Relaxed structures: Cu2HgSiSTe3

In Cu2HgSiSTe3, one Hg atom in 4 was replaced by Ga, In or Bi. All runs used one cell of 32 atoms, in which the atoms and the lattice relaxed.

Cu2HgSiSTe3 (Cm), relaxed in BEEF-vdW (VASP):
{"group": "Cm", "cell": {"a": 8.712, "b": 8.701, "c": 7.144, "beta": 126.51}, "sites": [["Cu", "4b", 0.0098, 0.2213, 0.0009], ["Hg", "2a", 0.4789, 0, 0.5095], ["S", "2a", 0.4054, 0.5, 0.7714], ["Si", "2a", 0.4976, 0.5, 0.5505], ["Te", "2a", 0.3666, 0, 0.8168], ["Te", "4b", 0.3784, 0.2786, 0.2539]]}

Ga substituting for Hg in Cu2HgSiSTe3 (Cm), 1 in 4, relaxed in r2SCAN (our DFT code):
32
Lattice="0 8.4865 0 8.3886 -4.2432 -5.6646 -8.6334 4.2432 -5.6617" pbc="T T T"
Te 0.077 4.243 -10.255
S -0.369 8.486 -10.062
Hg -2.302 4.243 -8.678
Si 2.125 4.243 -8.72
Si -2.079 8.486 -8.733
Hg 1.979 0 -8.628
Te -2.233 1.929 -7.09
Te 2.001 2.314 -7.068
Te -6.474 6.165 -7.077
Te 2.001 6.172 -7.068
Te -2.233 6.558 -7.09
Te -6.474 10.807 -7.077
Cu 4.142 -1.916 -5.692
Cu 4.142 1.916 -5.692
Cu -0.145 2.309 -5.632
Cu -0.145 6.178 -5.632
Cu -4.371 6.599 -5.65
Cu -4.371 10.374 -5.65
Te -4.041 4.243 -4.559
Te 4.482 4.243 -4.566
Te 0.141 0 -4.458
S 3.998 0 -4.435
S -0.236 4.243 -4.404
S -4.496 8.486 -4.351
Si 2.31 0 -3.076
Si -1.951 4.243 -3.098
Hg 2.122 4.243 -2.966
Ga -2.281 8.486 -3.038
Te -2.109 2.28 -1.479
Te -2.109 6.207 -1.479
Cu -0.018 1.886 -0.031
Cu -0.018 6.601 -0.031

Ga substituting for Hg in Cu2HgSiSTe3 (Cm), 1 in 4, relaxed in PBEsol (our DFT code):
32
Lattice="0 8.409 0 8.3035 -4.2045 -5.6144 -8.551 4.2045 -5.6192" pbc="T T T"
Te 0.06 4.204 -10.19
S -0.343 8.409 -10
Si -2.057 8.409 -8.651
Hg 1.922 0 -8.588
Hg -2.305 4.204 -8.634
Si 2.098 4.204 -8.639
Te -2.215 1.931 -7.015
Te 1.977 2.273 -6.994
Te -6.411 6.13 -7.005
Te 1.977 6.136 -6.994
Te -2.215 6.478 -7.015
Te -6.411 10.688 -7.005
Cu 4.095 -1.895 -5.638
Cu 4.095 1.895 -5.638
Cu -0.147 2.29 -5.581
Cu -0.147 6.119 -5.581
Cu -4.33 6.546 -5.594
Cu -4.33 10.272 -5.594
Te -4.014 4.204 -4.539
Te 4.428 4.204 -4.54
Te 0.133 0 -4.433
S 3.989 0 -4.414
S -0.202 4.204 -4.386
S -4.427 8.409 -4.327
Si -1.928 4.204 -3.072
Si 2.296 0 -3.038
Hg 2.069 4.204 -2.971
Ga -2.264 8.409 -3.017
Te -2.091 2.248 -1.45
Te -2.091 6.161 -1.45
Cu -0.019 1.865 -0.03
Cu -0.019 6.544 -0.03

Ga substituting for Hg in Cu2HgSiSTe3 (Cm), 1 in 4, relaxed in BEEF-vdW (VASP):
32
Lattice="0 8.6762 0 8.6009 -4.3381 -5.7224 -8.852 4.3381 -5.7198" pbc="T T T"
Te 0.118 4.338 -10.391
S -0.391 8.676 -10.135
Si 2.18 4.338 -8.831
Si -2.126 8.676 -8.847
Hg 2.155 0 -8.665
Hg -2.258 4.338 -8.711
Te -2.314 1.935 -7.161
Te -6.67 6.268 -7.153
Te -2.314 6.741 -7.161
Te -6.67 11.084 -7.153
Te 2.029 2.4 -7.142
Te 2.029 6.276 -7.142
Cu 8.544 -2.429 -5.755
Cu 4.216 -1.941 -5.752
Cu 4.216 1.941 -5.752
Cu 8.544 2.429 -5.755
Cu -0.179 2.372 -5.691
Cu -0.179 6.304 -5.691
Cu -4.522 6.75 -5.719
Cu -4.522 10.602 -5.719
Te -4.097 4.338 -4.641
Te 4.639 4.338 -4.65
Te 0.187 0 -4.535
S 4.08 0 -4.45
S -0.258 4.338 -4.423
S -4.649 8.676 -4.392
Si 2.365 0 -3.13
Si -1.992 4.338 -3.146
Ga -2.299 8.676 -3.058
Hg 2.292 4.338 -2.95
Te -2.184 2.369 -1.492
Te -2.184 6.307 -1.492

Ga substituting for Hg in Cu2HgSiSTe3 (Cm), 1 in 4, relaxed in LDA (CP2K):
32
Lattice="0 8.3543 0 8.252 -4.1772 -5.5971 -8.51 4.1772 -5.6199" pbc="T T T"
Te 0.042 4.177 -10.157
S -0.36 8.354 -9.991
Hg 1.87 0 -8.59
Hg -2.334 4.177 -8.635
Si 2.083 4.177 -8.624
Si -2.055 8.354 -8.639
Te -2.202 1.922 -7.012
Te 1.968 2.254 -6.988
Te -6.372 6.095 -7.005
Te 1.968 6.1 -6.988
Te -2.202 6.432 -7.012
Te -6.372 10.614 -7.005
Cu 4.073 -1.882 -5.621
Cu 4.073 1.882 -5.621
Cu -0.144 2.279 -5.573
Cu -0.144 6.075 -5.573
Cu -4.303 6.508 -5.585
Cu -4.303 10.201 -5.585
Te -4.001 4.177 -4.521
Te 4.39 4.177 -4.509
Te 0.129 0 -4.417
S 3.957 0 -4.407
S -0.217 4.177 -4.387
S -4.408 8.354 -4.323
Si -1.921 4.177 -3.065
Si 2.282 0 -3.029
Hg 2.014 4.177 -2.98
Ga -2.257 8.354 -3.017
Te -2.073 2.228 -1.453
Te -2.073 6.126 -1.453
Cu -0.008 1.852 -0.025
Cu -0.008 6.502 -0.025

In substituting for Hg in Cu2HgSiSTe3 (Cm), 1 in 4, relaxed in r2SCAN (our DFT code):
32
Lattice="0 8.5287 0 8.4691 -4.2644 -5.6416 -8.7253 4.2644 -5.652" pbc="T T T"
Te 0.047 4.264 -10.205
S -0.384 8.529 -10.013
Si 2.108 4.264 -8.713
Si -2.106 8.529 -8.696
Hg 1.998 0 -8.574
Hg -2.337 4.264 -8.636
Te -6.563 6.181 -7.067
Te -6.563 10.876 -7.067
Te -2.259 1.935 -7.049
Te 2.028 2.341 -7.049
Te 2.028 6.188 -7.049
Te -2.259 6.594 -7.049
Cu 4.169 -1.929 -5.655
Cu 4.169 1.929 -5.655
Cu -4.441 6.589 -5.671
Cu -4.441 10.469 -5.671
Cu 8.461 -2.369 -5.645
Cu -0.141 2.355 -5.636
Cu 8.461 2.369 -5.645
Cu -0.141 6.173 -5.636
Te 0.267 0 -4.545
Te -4.083 4.264 -4.528
Te 4.533 4.264 -4.534
S 4.059 0 -4.403
S -0.245 4.264 -4.371
S -4.677 8.529 -4.447
Si 2.35 0 -3.079
Si -1.972 4.264 -3.077
In -2.313 8.529 -3.136
Hg 2.165 4.264 -2.928
Te -2.123 2.341 -1.417
Te -2.123 6.187 -1.417

In substituting for Hg in Cu2HgSiSTe3 (Cm), 1 in 4, relaxed in PBEsol (our DFT code):
32
Lattice="0 8.4438 0 8.3763 -4.2219 -5.5984 -8.6352 4.2219 -5.6169" pbc="T T T"
Te 0.034 4.222 -10.153
S -0.355 8.444 -9.961
Hg -2.328 4.222 -8.601
Si 2.086 4.222 -8.641
Si -2.083 8.444 -8.626
Hg 1.938 0 -8.546
Te -2.241 1.936 -6.985
Te 2.002 2.297 -6.982
Te -6.495 6.139 -7.007
Te 2.002 6.147 -6.982
Te -2.241 6.508 -6.985
Te -6.495 10.749 -7.007
Cu 8.369 -2.35 -5.601
Cu 4.115 -1.906 -5.605
Cu 4.115 1.906 -5.605
Cu -0.146 2.336 -5.594
Cu 8.369 2.35 -5.601
Cu -0.146 6.108 -5.594
Cu -4.398 6.53 -5.623
Cu -4.398 10.358 -5.623
Te 0.264 0 -4.539
Te -4.055 4.222 -4.512
Te 4.472 4.222 -4.512
S 4.046 0 -4.385
S -0.211 4.222 -4.358
S -4.603 8.444 -4.432
Si -1.948 4.222 -3.051
In -2.281 8.444 -3.114
Si 2.331 0 -3.047
Hg 2.103 4.222 -2.941
Te -2.104 2.308 -1.386
Te -2.104 6.136 -1.386

In substituting for Hg in Cu2HgSiSTe3 (Cm), 1 in 4, relaxed in BEEF-vdW (VASP):
32
Lattice="0 8.7238 0 8.6832 -4.3619 -5.6986 -8.9413 4.3619 -5.702" pbc="T T T"
Te 0.097 4.362 -10.334
S -0.405 8.724 -10.078
Si 2.176 4.362 -8.814
Si -2.15 8.724 -8.804
Hg -2.295 4.362 -8.671
Hg 2.198 0 -8.599
Te -2.337 1.943 -7.118
Te 2.053 2.428 -7.115
Te 2.053 6.296 -7.115
Te -2.337 6.781 -7.118
Cu 8.633 -2.44 -5.697
Cu 4.242 -1.955 -5.712
Cu 4.242 1.955 -5.712
Cu -0.18 2.422 -5.684
Cu 8.633 2.44 -5.697
Cu -0.18 6.302 -5.684
Cu -4.588 6.75 -5.744
Cu -4.588 10.698 -5.744
Te 0.307 0 -4.62
Te -4.136 4.362 -4.614
Te 4.694 4.362 -4.62
S -4.802 8.724 -4.47
S 4.142 0 -4.416
S -0.272 4.362 -4.385
Si 2.405 0 -3.131
Si -2.017 4.362 -3.123
In -2.329 8.724 -3.143
Hg 2.35 4.362 -2.906
Te 2.183 1.928 -1.434
Te -2.201 2.431 -1.431
Te -2.201 6.293 -1.431
Te 2.183 6.796 -1.434

In substituting for Hg in Cu2HgSiSTe3 (Cm), 1 in 4, relaxed in HSE06 (our DFT code):
32
Lattice="0 8.5528 0 8.4775 -4.2764 -5.6857 -8.7256 4.2764 -5.6835" pbc="T T T"
Te 0.067 4.276 -10.27
S -0.375 8.553 -10.042
Si 2.114 4.276 -8.769
Si -2.107 8.553 -8.763
Hg -2.289 4.276 -8.663
Hg 2.049 0 -8.623
Te -2.268 1.928 -7.127
Te 2.02 2.355 -7.127
Te 2.02 6.197 -7.127
Te -2.268 6.625 -7.127
Cu 8.459 -2.382 -5.689
Cu 4.157 -1.924 -5.694
Cu 4.157 1.924 -5.694
Cu -0.152 2.369 -5.678
Cu 8.459 2.382 -5.689
Cu -0.152 6.184 -5.678
Cu -4.451 6.615 -5.71
Cu -4.451 10.49 -5.71
Te 0.282 0 -4.578
Te -4.068 4.276 -4.561
Te 4.557 4.276 -4.574
S 4.066 0 -4.383
S -0.244 4.276 -4.364
S -4.658 8.553 -4.42
Si 2.343 0 -3.096
Si -1.98 4.276 -3.107
In -2.279 8.553 -3.114
Hg 2.218 4.276 -2.942
Te 2.152 1.917 -1.455
Te -2.136 2.369 -1.45
Te -2.136 6.184 -1.45
Te 2.152 6.636 -1.455

In substituting for Hg in Cu2HgSiSTe3 (Cm), 1 in 4, relaxed in LDA (CP2K):
32
Lattice="0 8.3875 0 8.3225 -4.1937 -5.5808 -8.5917 4.1937 -5.6169" pbc="T T T"
Te 0.017 4.194 -10.117
S -0.372 8.387 -9.953
Hg 1.877 0 -8.556
Hg -2.358 4.194 -8.602
Si 2.068 4.194 -8.622
Si -2.081 8.387 -8.611
Te -2.226 1.928 -6.98
Te 1.994 2.276 -6.976
Te -6.453 6.105 -7.006
Te 1.994 6.112 -6.976
Te -2.226 6.459 -6.98
Te -6.453 10.67 -7.006
Cu 4.095 -1.891 -5.588
Cu 4.095 1.891 -5.588
Cu -0.14 2.321 -5.584
Cu -8.587 6.053 -5.616
Cu -0.14 6.066 -5.584
Cu -4.369 6.494 -5.611
Cu -4.369 10.281 -5.611
Cu -8.587 10.722 -5.616
Te 0.257 0 -4.514
Te -4.041 4.194 -4.494
Te 4.432 4.194 -4.48
S 4.014 0 -4.377
S -0.225 4.194 -4.36
S -4.585 8.387 -4.426
In -2.279 8.387 -3.114
Si 2.318 0 -3.035
Si -1.94 4.194 -3.043
Hg 2.036 4.194 -2.959
Te -2.083 2.286 -1.389
Te -2.083 6.102 -1.389

Bi substituting for Hg in Cu2HgSiSTe3 (Cm), 1 in 4, relaxed in r2SCAN (our DFT code):
32
Lattice="0 8.5576 0 8.5947 -4.2788 -5.5653 -8.873 4.2788 -5.6029" pbc="T T T"
Te -0.061 4.279 -10.08
S -0.431 8.558 -9.902
Si 2.011 4.279 -8.604
Si -2.16 8.558 -8.601
Hg 1.969 0 -8.481
Hg -2.391 4.279 -8.415
Te 2.053 2.361 -6.951
Te -6.661 6.191 -6.978
Te 2.053 6.197 -6.951
Te -6.661 10.924 -6.978
Te -2.308 1.912 -6.908
Te -2.308 6.645 -6.908
Cu 4.263 -1.945 -5.608
Cu 4.263 1.945 -5.608
Cu -0.138 2.352 -5.569
Cu -0.138 6.206 -5.569
Cu -4.537 6.596 -5.584
Cu -4.537 10.519 -5.584
Te 0.415 0 -4.492
Te -4.146 4.279 -4.452
Te 4.615 4.279 -4.467
S -4.976 8.558 -4.455
S 4.172 0 -4.359
S -0.246 4.279 -4.331
Bi -2.366 8.558 -3.348
Si -1.989 4.279 -3.079
Si 2.47 0 -3.023
Hg 2.206 4.279 -2.89
Te -2.131 2.323 -1.446
Te -2.131 6.235 -1.446
Cu -0.009 1.902 -0.009
Cu -0.009 6.656 -0.009

Bi substituting for Hg in Cu2HgSiSTe3 (Cm), 1 in 4, relaxed in PBEsol (our DFT code):
32
Lattice="0 8.4644 0 8.5084 -4.2322 -5.5204 -8.7806 4.2322 -5.5526" pbc="T T T"
Te -0.08 4.232 -10.02
S -0.391 8.464 -9.827
Si 1.979 4.232 -8.516
Si -2.129 8.464 -8.509
Hg 1.925 0 -8.434
Hg -2.39 4.232 -8.371
Te 2.028 2.315 -6.869
Te -6.591 6.14 -6.898
Te 2.028 6.15 -6.869
Te -6.591 10.789 -6.898
Te -2.282 1.911 -6.818
Te -2.282 6.553 -6.818
Cu 4.221 -1.921 -5.565
Cu 4.221 1.921 -5.565
Cu -0.139 2.332 -5.499
Cu -0.139 6.132 -5.499
Cu -4.487 6.529 -5.518
Cu -4.487 10.4 -5.518
Te 0.447 0 -4.49
Te -4.117 4.232 -4.414
Te 4.557 4.232 -4.439
S -4.932 8.464 -4.436
S 4.174 0 -4.348
S -0.201 4.232 -4.288
Bi -2.347 8.464 -3.399
Si 2.47 0 -2.99
Si -1.961 4.232 -3.034
Hg 2.16 4.232 -2.891
Te -2.116 2.262 -1.427
Te -2.116 6.203 -1.427
Cu -0.015 1.873 -0.014
Cu -0.015 6.592 -0.014

Bi substituting for Hg in Cu2HgSiSTe3 (Cm), 1 in 4, relaxed in BEEF-vdW (VASP):
32
Lattice="0 8.7509 0 8.815 -4.3754 -5.6159 -9.0971 4.3754 -5.6485" pbc="T T T"
Te 0.007 4.375 -10.209
S -0.455 8.751 -9.953
Si 2.088 4.375 -8.698
Si -2.207 8.751 -8.692
Hg 2.154 0 -8.503
Hg -2.322 4.375 -8.426
Te -2.394 1.914 -6.96
Te 2.075 2.451 -7.007
Te -6.866 6.299 -7.038
Te 2.075 6.3 -7.007
Te -2.394 6.837 -6.96
Te -6.866 11.203 -7.038
Cu 4.335 -1.974 -5.655
Cu 4.335 1.974 -5.655
Cu 8.757 -2.452 -5.619
Cu -0.182 2.426 -5.615
Cu 8.757 2.452 -5.619
Cu -0.182 6.325 -5.615
Cu -4.7 6.753 -5.647
Cu -4.7 10.749 -5.647
Te 0.456 0 -4.574
Te -4.209 4.375 -4.541
Te 4.782 4.375 -4.545
S 4.244 0 -4.374
S -5.064 8.751 -4.447
S -0.283 4.375 -4.338
Bi -2.343 8.751 -3.395
Si 2.528 0 -3.066
Si -2.049 4.375 -3.125
Hg 2.389 4.375 -2.865
Te -2.217 2.384 -1.475
Te -2.217 6.367 -1.475

Bi substituting for Hg in Cu2HgSiSTe3 (Cm), 1 in 4, relaxed in LDA (CP2K):
32
Lattice="0 8.4095 0 8.4514 -4.2048 -5.5045 -8.7363 4.2048 -5.5589" pbc="T T T"
Te -0.097 4.205 -9.984
S -0.406 8.41 -9.827
Hg 1.872 0 -8.454
Si 1.963 4.205 -8.5
Si -2.127 8.41 -8.504
Hg -2.43 4.205 -8.399
Te 2.022 2.29 -6.869
Te -6.547 6.111 -6.905
Te 2.022 6.12 -6.869
Te -6.547 10.708 -6.905
Te -2.268 1.909 -6.831
Te -2.268 6.501 -6.831
Cu 4.196 -1.906 -5.547
Cu 4.196 1.906 -5.547
Cu -0.134 2.317 -5.502
Cu -0.134 6.093 -5.502
Cu -4.454 6.495 -5.515
Cu -4.454 10.324 -5.515
Te 0.419 0 -4.46
Te -4.101 4.205 -4.404
Te 4.516 4.205 -4.413
S -4.919 8.41 -4.441
S 4.13 0 -4.339
S -0.213 4.205 -4.301
Bi -2.353 8.41 -3.353
Si 2.443 0 -2.978
Si -1.949 4.205 -3.033
Hg 2.092 4.205 -2.917
Te -2.089 2.259 -1.418
Te -2.089 6.151 -1.418
Cu 0.005 1.863 -0.006
Cu 0.005 6.546 -0.006
